Cubic LiAgPtSn from first principles

This crystal was built from LiMgPtSn (F-43m) by replacing Mg by Ag.

VASP relaxed the cell in PBEsol, with PBE PAW potentials (Li_sv, Ag, Sn_d, Pt), a 520 eV cutoff, Gaussian smearing of 0.1 eV. A copy was also relaxed with the machine-learned potential MACE-MPA-0 and LDA (Quantum ESPRESSO).

Computing times, on virtual CPUs of a shared Intel Xeon server
Method | k-points | One run
PBEsol (VASP) | 11×11×11 | not given
LDA (Quantum ESPRESSO) | 11×11×11 | 1.7 min on 2 CPUs
MACE-MPA-0 | n/a | under 1 s on 1 CPU
One run is the wall time to compute the 4-atom cell from scratch, at fixed geometry with those k-points, plus any analysis of its bands, orbitals and charges, which differs between methods.

The Fermi velocity is from interpolated bands, which at times puts it 10 to 20% too low. The density of states is a broadened average over interpolated bands, and can be 20% or more from the value at the Fermi level itself.

The crystal is cubic (F-43m). Its primitive cell in fractional coordinates:
a, b, c = 4.521, 4.521, 4.521 Å; α, β, γ = 60°, 60°, 60°
Li 0.75 0.75 0.75
Ag 0.5 0.5 0.5
Sn 0 0 0
Pt 0.25 0.25 0.25

At 0 K, PBEsol finds no imaginary vibration at the zone centre, though MACE-MPA-0 finds a vibration that is very soft or unstable.

Property | PBEsol | MACE-MPA-0 | LDA
Formation energy (eV/atom) | −0.444 | −0.435 | −0.460
Volume per atom (Å³) | 16.33 | 17.20 | 15.80
Bulk modulus (GPa) | 115 | 89 | n/a
Density of states at E_F (states/eV per atom) | 0.31 | n/a | 0.30
Shear modulus (GPa) | 20 | 18 | n/a
Highest phonon at Γ (cm⁻¹) | 329 | 291 | n/a
Mean Fermi velocity (10⁵ m/s) | 10.4 | n/a | 10.6

It has no band gap in PBEsol.